Crystal record: Na6Fe5Ag2O10 (P1)

The starting structure is that of Na8Cu5O10 (Cm), with Cu replaced by Fe, and the Na on one of its sites replaced by Ag.

VASP relaxed the atoms and the lattice in PBE+U, with PBE PAW potentials (O, Na_pv, Fe_pv, Ag), a 520 eV cutoff, Gaussian smearing of 0.05 eV, U = 5.3 eV on Fe d and 3×3×4 k-points along the computed cell's own vectors. r2SCAN was run once at that geometry, with no U, from the same starting spins. The spins are collinear and spin–orbit coupling is left out, so no moment has an orbital part. An atom's moment is the part within a sphere round it, so the atoms' moments needn't add up to the cell's. In a test, such moments on V to Ni lay typically 0.2 to 0.4 μB from measured ordered moments. In a test, a search of spin orders like the one below ended with antiparallel spins for three in four known antiferromagnets, and with parallel ones for seven in eight ferromagnets.

Computing times, on virtual CPUs of a shared server
Method | k-points | Work | Runs | Total CPU time
PBE+U (VASP) | 3×3×4 | 1 cell of 23 atoms, relaxed | 7 | 5.7 h
r2SCAN (VASP) | 3×3×4 | 1 cell of 23 atoms, fixed geometry | 1 | 2 h
A total includes any relaxation, mostly from another method's geometry, and further runs for band edges, spin states, other properties or references, whose cells and meshes can differ.

The relaxed crystal lies within 0.1 Å of the higher symmetry Cm. In a test of crystals so near a higher symmetry, about one in twenty had stopped over 1 meV per atom short of its minimum. The PBE+U formation energy is against the pure elements, each relaxed by the same method but with no U on Fe. It includes the fitted corrections of Wang et al. (2021) that the Materials Project uses: −0.687 eV for each O and −2.256 eV for each Fe. In a test on known compounds, such values lay typically 0.05 eV per atom from measured enthalpies, and over 0.18 in one case of ten. It doesn't show whether the crystal is stable against other compounds.

The crystal is triclinic, P1 (No. 1), with a = 5.773 Å, b = 8.309 Å, c = 8.326 Å, α = 117.7°, β = 101.3°, γ = 101.2°. These and the sites are of the conventional cell, and the computed one has 23 atoms.

Element | Site | Position | Spin moment in PBE+U (μB) | Spin moment in r2SCAN (μB)
O | 1a | 0.5157, 0.4768, 0.8708 | 0.03 | 0.12
O | 1a | 0.5515, 0.5791, 0.5795 | 0.00 | 0.01
O | 1a | 0.9634, 0.1591, 0.3589 | −0.07 | −0.05
O | 1a | 0.9632, 0.3605, 0.1603 | −0.07 | −0.05
O | 1a | 0.9991, 0.5739, 0.0015 | 0.02 | 0.12
O | 1a | 0.5146, 0.8720, 0.4776 | −0.08 | −0.06
O | 1a | 0.0619, 0.7907, 0.7904 | 0.00 | 0.01
O | 1a | 0.4687, 0.0471, 0.2697 | −0.07 | −0.07
O | 1a | 0.0010, 0.0027, 0.5748 | −0.07 | −0.04
O | 1a | 0.4689, 0.2705, 0.0474 | −0.05 | −0.05
Na | 1a | 0.3786, 0.2625, 0.5370 | 0.00 | 0.00
Na | 1a | 0.1207, 0.5306, 0.5311 | 0.00 | 0.00
Na | 1a | 0.1363, 0.8541, 0.3035 | 0.00 | 0.00
Na | 1a | 0.3789, 0.5371, 0.2639 | 0.00 | 0.00
Na | 1a | 0.1369, 0.3044, 0.8542 | 0.00 | 0.00
Na | 1a | 0.1299, 0.0833, 0.0833 | 0.00 | 0.00
Fe | 1a | 0.7389, 0.0208, 0.4211 | 3.07 | 2.82
Fe | 1a | 0.7895, 0.6201, 0.8138 | 3.73 | 3.62
Fe | 1a | 0.7888, 0.8149, 0.6194 | −3.72 | −3.60
Fe | 1a | 0.7000, 0.1950, 0.1951 | −3.73 | −3.64
Fe | 1a | 0.7384, 0.4210, 0.0210 | 3.05 | 2.82
Ag | 1a | 0.4318, 0.7642, 0.9862 | −0.01 | −0.01
Ag | 1a | 0.4284, 0.9836, 0.7636 | 0.01 | 0.03

Property | Method and value
Net spin moment of the 23-atom cell | PBE+U gives 2.00 μB, r2SCAN gives 2.00 μB
Formation energy | PBE+U gives −1.391 eV/atom
Volume | PBE+U gives 14.24 Å³ per atom

In PBE+U the state given has antiparallel spins that don't cancel, and a gap at the computed k-points. Its spins started with sizes of 5 μB on Fe. The crystal was first relaxed from a start with parallel spins, and two other patterns of signs were then tried at that geometry. The lower lay 1 meV per atom of Fe below the first state, so it was relaxed in its turn and is the one given. The first had parallel spins, with a net moment of 18.00 μB for this cell. So small a difference leaves the true order open. The relaxation kept the symmetry of the atoms and their starting spins. Any distortions of under 0.02 Å were then averaged out. The crystal started in the space group Cm and ended in P1. That change may belong to this one state at 0 K, and need not be seen in a sample.